Relaxed structures: Y3Ni2AuIn3

One point defect at a time was put into Y3Ni2AuIn3: Ni vacancy; O interstitial. The perfect cell has 27 atoms. Its lattice was held, and the atoms relaxed.

Y3Ni2AuIn3 (P31m), relaxed in r2SCAN:
{"group": "P31m", "cell": {"a": 7.601, "c": 3.793}, "sites": [["Au", "1a", 0, 0, 0.9999], ["In", "3c", 0, 0.2757, 0.5], ["Ni", "2b", "1/3", "2/3", 0.5001], ["Y", "3c", 0, 0.5934, 0]]}

Y3Ni2AuIn3 (P31m), relaxed in PBEsol:
{"group": "P31m", "cell": {"a": 7.52, "c": 3.767}, "sites": [["Au", "1a", 0, 0, 0.9999], ["In", "3c", 0, 0.2753, 0.5], ["Ni", "2b", "1/3", "2/3", 0.5], ["Y", "3c", 0, 0.5929, 0.0001]]}

Y3Ni2AuIn3 (P31m), relaxed in r2SCAN+rVV10:
{"group": "P31m", "cell": {"a": 7.573, "c": 3.771}, "sites": [["Au", "1a", 0, 0, 0.9999], ["In", "3c", 0, 0.2756, 0.4999], ["Ni", "2b", "1/3", "2/3", 0.5001], ["Y", "3c", 0, 0.5933, 0]]}

A neutral Ni vacancy in Y3Ni2AuIn3 (P31m), 27-atom cell, relaxed in r2SCAN:
{"group": "R3", "cell": {"a": 13.166, "c": 11.38}, "sites": [["Au", "9b", 0.0015, 0.6672, 0.3332], ["In", "9b", 0.1802, 0.7575, 0.834], ["In", "9b", 0.1835, 0.7575, 0.1658], ["In", "9b", 0.1835, 0.7556, 0.4999], ["Ni", "3a", 0, 0, 0.504], ["Ni", "3a", 0, 0, 0.829], ["Ni", "9b", 0.0019, 0.3347, 0.8335], ["Y", "9b", 0.0616, 0.2003, 0.9983], ["Y", "9b", 0.0622, 0.198, 0.6656], ["Y", "9b", 0.0626, 0.2023, 0.3364]]}

A neutral Ni vacancy in Y3Ni2AuIn3 (P31m), 27-atom cell, relaxed in PBEsol:
{"group": "R3", "cell": {"a": 13.024, "c": 11.3}, "sites": [["Au", "9b", 0.0011, 0.6669, 0.3332], ["In", "9b", 0.1809, 0.7574, 0.8339], ["In", "9b", 0.1831, 0.7576, 0.1661], ["In", "9b", 0.1834, 0.7561, 0.4998], ["Ni", "3a", 0, 0, 0.5038], ["Ni", "3a", 0, 0, 0.8292], ["Ni", "9b", 0.0016, 0.3344, 0.8335], ["Y", "9b", 0.0614, 0.2001, 0.9979], ["Y", "9b", 0.0618, 0.1977, 0.6657], ["Y", "9b", 0.0624, 0.2018, 0.3367]]}

A neutral Ni vacancy in Y3Ni2AuIn3 (P31m), 27-atom cell, relaxed in r2SCAN+rVV10:
{"group": "R3", "cell": {"a": 13.117, "c": 11.313}, "sites": [["Au", "9b", 0.0014, 0.6671, 0.3332], ["In", "9b", 0.1803, 0.7577, 0.8341], ["In", "9b", 0.1834, 0.7577, 0.166], ["In", "9b", 0.1835, 0.7559, 0.4997], ["Ni", "3a", 0, 0, 0.5041], ["Ni", "3a", 0, 0, 0.8288], ["Ni", "9b", 0.0019, 0.3346, 0.8335], ["Y", "9b", 0.0615, 0.1996, 0.9985], ["Y", "9b", 0.0622, 0.1981, 0.6656], ["Y", "9b", 0.0625, 0.2015, 0.3362]]}

A neutral O interstitial in Y3Ni2AuIn3 (P31m), 27-atom cell, relaxed in r2SCAN:
{"group": "R3", "cell": {"a": 13.166, "c": 11.38}, "sites": [["Au", "9b", 0.0064, 0.3388, 0.9942], ["In", "9b", 0.1819, 0.4211, 0.4952], ["In", "9b", 0.1827, 0.4222, 0.8199], ["In", "9b", 0.1837, 0.4209, 0.167], ["Ni", "3a", 0, 0, 0.1462], ["Ni", "3a", 0, 0, 0.5059], ["Ni", "3a", 0, 0, 0.8307], ["Ni", "9b", 0.0008, 0.6672, 0.8274], ["O", "3a", 0, 0, 0.3256], ["Y", "9b", 0.0597, 0.8695, 0.3278], ["Y", "9b", 0.063, 0.8693, 0.6633], ["Y", "9b", 0.0637, 0.8652, 0.9912]]}

A neutral O interstitial in Y3Ni2AuIn3 (P31m), 27-atom cell, relaxed in PBEsol:
{"group": "R3", "cell": {"a": 13.024, "c": 11.3}, "sites": [["Au", "9b", 0.0062, 0.3385, 0.9941], ["In", "9b", 0.1817, 0.4215, 0.4952], ["In", "9b", 0.183, 0.4232, 0.8203], ["In", "9b", 0.1838, 0.4218, 0.1668], ["Ni", "3a", 0, 0, 0.1461], ["Ni", "3a", 0, 0, 0.5062], ["Ni", "3a", 0, 0, 0.8302], ["Ni", "9b", 0.0007, 0.6672, 0.8274], ["O", "3a", 0, 0, 0.3258], ["Y", "9b", 0.0598, 0.8687, 0.3278], ["Y", "9b", 0.0629, 0.8682, 0.6635], ["Y", "9b", 0.0636, 0.8643, 0.991]]}

A neutral O interstitial in Y3Ni2AuIn3 (P31m), 27-atom cell, relaxed in r2SCAN+rVV10:
{"group": "R3", "cell": {"a": 13.117, "c": 11.313}, "sites": [["Au", "9b", 0.0063, 0.3388, 0.9942], ["In", "9b", 0.1818, 0.4213, 0.4954], ["In", "9b", 0.1826, 0.4225, 0.82], ["In", "9b", 0.1838, 0.4213, 0.1669], ["Ni", "3a", 0, 0, 0.1459], ["Ni", "3a", 0, 0, 0.5058], ["Ni", "3a", 0, 0, 0.8311], ["Ni", "9b", 0.0008, 0.667, 0.8274], ["O", "3a", 0, 0, 0.3254], ["Y", "9b", 0.0598, 0.869, 0.3278], ["Y", "9b", 0.063, 0.8691, 0.6634], ["Y", "9b", 0.0638, 0.8648, 0.9912]]}
